Tetragonal Ta2WGe2 from first principles

This crystal was derived from Ti2WGe2 (P4/mbm) by replacing Ti by Ta.

Structure relaxed by r2SCAN in a DFT program. Relaxed separately: the hybrid HSE06, PBEsol and the machine-learned potential PET-OMat-S.

Computing times, on virtual CPUs of a shared Intel Xeon server
Method | k-points | One run
r2SCAN | 5×5×9 | 74 s on 1 CPU
PBEsol | 5×5×9 | 35 s on 1 CPU
r2SCAN+SOC | 5×5×9 | 1.8 min on 2 CPUs
HSE06 | 5×5×9 | 1.8 min on 6 CPUs
HSEsol | 5×5×9 | 96 s on 6 CPUs
PET-OMat-S | n/a | under 1 s on 1 CPU
One run is the wall time to compute the 10-atom cell from scratch, at fixed geometry with those k-points, plus any analysis of its bands, orbitals and charges, which differs between methods.

HSE06 tends to make a metal's bands too wide and its moments too large, so a GGA is often nearer to measurement. The density of states is a broadened average over interpolated bands, and can be 20% or more from the value at the Fermi level itself.

Property | r2SCAN | HSE06 | PBEsol | PET-OMat-S
Formation energy (eV/atom) | −0.109 | −0.162 | −0.154 | −0.067
Volume per atom (Å³) | 16.05 | 15.99 | 15.85 | 16.39
Bulk modulus (GPa) | 217 | 223 | 219 | 192
Density of states at E_F (states/eV per atom) | 0.49 | 0.40 | 0.55 | n/a
Shear modulus (GPa) | 107 | 113 | 105 | 79
Debye temperature from elasticity (K) | 361 | 370 | 356 | 312
Highest phonon at Γ (cm⁻¹) | n/a | 292 | 286 | 279

It has no band gap in r2SCAN, and the states at the Fermi level are mainly Ta d and W d. It has none in HSE06 or HSEsol either.

At 0 K, PBEsol finds no imaginary vibration at the zone centre, though PET-OMat-S finds a vibration that is very soft or unstable.

The crystal is tetragonal, P4/mbm (No. 127), with a = 6.685 Å, c = 3.591 Å. Its sites are Ta 4g (0.336, 0.164, 0); Ge 4h (0.137, 0.363, 1/2); W 2b (0, 0, 1/2).